Relaxed structures: LiAlO2

Films of LiAlO2 with (001) faces were cut to different thicknesses. Each has the bulk's composition, and bare surfaces. The in-plane lattice was held at the bulk's, and all atoms relaxed.

LiAlO2 (P41212), relaxed in WC (SIESTA):
{"group": "P4_12_12", "cell": {"a": 5.177, "c": 6.341}, "sites": [["Al", "4a", 0.1768, 0.1768, 0], ["Li", "4a", 0.1889, 0.1889, 0.5], ["O", "8b", 0.1656, 0.7922, 0.4792]]}

The (001) surface of LiAlO2 (P41212), 4.7 Å film, relaxed in WC (SIESTA):
12
Lattice="5.175 0 0 0 5.175 0 0 0 16.3933" pbc="T T F"
Li 3.339 0.887 6.452
O 1.679 1.694 6.529
O 3.475 4.054 6.701
Al 1.916 3.319 6.926
O 0.938 4.206 8.04
Li 1.018 1.018 8.197
Al 4.363 4.363 8.197
O 4.206 0.938 8.353
Al 3.319 1.916 9.468
O 4.054 3.475 9.692
O 1.694 1.679 9.865
Li 0.887 3.339 9.941

The (001) surface of LiAlO2 (P41212), 6.3 Å film, relaxed in WC (SIESTA):
16
Lattice="5.175 0 0 0 5.175 0 0 0 17.9595" pbc="T T F"
Li 3.403 0.962 6.461
O 1.732 1.74 6.524
O 3.459 4.172 6.659
Al 1.953 3.36 6.947
Li 1.026 1.005 8.069
O 0.882 4.147 8.069
Al 4.31 4.364 8.203
O 4.25 0.95 8.433
O 3.512 3.538 9.527
Al 3.452 1.776 9.756
O 1.705 1.56 9.89
Li 1.562 3.593 9.891
Al 0.635 0.773 11.013
O 4.304 1.585 11.3
O 0.856 4.328 11.435
Li 4.359 3.549 11.499

The (001) surface of LiAlO2 (P41212), 7.8 Å film, relaxed in WC (SIESTA):
20
Lattice="5.175 0 0 0 5.175 0 0 0 19.5257" pbc="T T F"
Li 3.283 0.914 6.465
O 1.597 1.693 6.497
O 3.389 4.082 6.645
Al 1.853 3.317 6.88
O 0.837 4.136 8.04
Li 0.936 1.014 8.118
Al 4.252 4.33 8.174
O 4.119 0.924 8.324
O 3.598 3.482 9.583
Al 3.472 1.703 9.763
Li 1.568 3.607 9.763
O 1.693 1.577 9.942
O 4.251 1.056 11.202
Al 0.845 0.923 11.351
Li 4.161 4.239 11.408
O 1.039 4.338 11.485
Al 1.858 3.322 12.646
O 1.093 1.786 12.881
O 3.482 3.578 13.028
Li 4.262 1.892 13.061

The (001) surface of LiAlO2 (P41212), 9.4 Å film, relaxed in WC (SIESTA):
24
Lattice="5.175 0 0 0 5.175 0 0 0 21.0919" pbc="T T F"
Li 3.314 0.859 6.446
O 1.628 1.631 6.483
O 3.402 4.031 6.64
Al 1.874 3.25 6.887
O 0.853 4.059 8.049
Li 0.98 0.936 8.105
Al 4.274 4.281 8.159
O 4.164 0.874 8.32
O 3.6 3.447 9.57
Al 3.5 1.664 9.743
Li 1.57 3.54 9.813
O 1.728 1.48 9.877
O 4.316 1.107 11.215
Al 0.912 0.924 11.349
Li 4.158 4.222 11.279
O 1.013 4.316 11.522
O 1.576 1.714 12.772
Al 1.686 3.481 12.933
Li 3.568 1.652 12.987
O 3.441 3.704 13.042
Al 4.462 4.512 14.205
O 0.815 3.732 14.452
O 4.215 0.957 14.609
Li 0.727 1.728 14.646
